Crystal record: BaRhAu2 (R-3m)

BaRhAu2 was modelled from BaRhCu2 (R-3m) by replacing Cu by Au.

We optimised the atoms and lattice with plane-wave r2SCAN, keeping the symmetry. For comparison we relaxed it with the hybrid HSE06.

Computing times, on virtual CPUs of a shared Intel Xeon server
Method | k-points | One run
r2SCAN | 12×12×12 | 3 min on 1 CPU
r2SCAN+SOC | 12×12×12 | 2.7 min on 2 CPUs
HSE06 | 10×10×10 | 74 s on 12 CPUs
HSE03+SOC | 10×10×10 | 9.2 min on 16 CPUs
One run is the wall time to compute the 4-atom cell from scratch, at fixed geometry with those k-points, plus any analysis of its bands, orbitals and charges, which differs between methods.

The plasma energy is the unscreened one, from the bands' slopes on the Fermi surface, which was sampled on a fine grid of its own, and not on the k-mesh. It is not the plasmon's energy, which is shifted by transitions between bands. Among metals that have been measured, Drude fits to optical data mostly come within 10% of such values for simple and noble metals. They are up to about 40% lower for transition metals and their compounds, and lower still for strongly correlated ones. The mean over directions is a root mean square, and can be far from the value in any one direction: here the values in the basal plane and along c differ by a factor of up to 2.2. Spin-orbit coupling can matter with Au: in tests on metals with 5d elements, it lowered the plasma energy by 5% typically and 17% at most. The resistivity is only the part that phonons cause in a perfect, ordered crystal, by the Boltzmann equation with harmonic phonons and no thermal expansion. In tests, half of 74 compounds measured 1.1 to 2 times r2SCAN's value, or 1.2 to 2.1 times PBEsol's, in part from their defects. A quarter measured more, carbides often several times as much, and a few about a third less than was computed. Spin-orbit coupling is left out, and can matter with Au: in tests with Ta, W, Re, Ir and Pt, leaving it out put the resistivity 4 to 36% low. The mean over directions is the inverse of the mean conductivity, and is near a polycrystal's value. HSE06 tends to make a metal's bands too wide and its moments too large, so a GGA is often nearer to measurement.

Property | r2SCAN | HSE06
Formation energy (eV/atom) | −0.396 | −0.356
Volume per atom (Å³) | 25.16 | 25.27
Resistivity from phonons at 300 K (mean over directions), in μΩ cm | 29.0 | n/a
Drude plasma energy (mean over directions), in eV | 4.07 | n/a

It has no band gap in r2SCAN. It has none in HSE06 or HSE03+SOC either.

At 0 K, r2SCAN finds no imaginary vibration in a supercell of 256 atoms.

The crystal is trigonal (R-3m). Its primitive cell in POSCAR format:
BaRhAu2
1.0
4.6111 0 0
-2.3055 -3.9933 0
0 2.6622 -5.4656
Au Rh Ba
2 1 1
Direct
0.8042 0.6083 0.4125
0.1958 0.3917 0.5875
0.5 0 0.5
0 0 0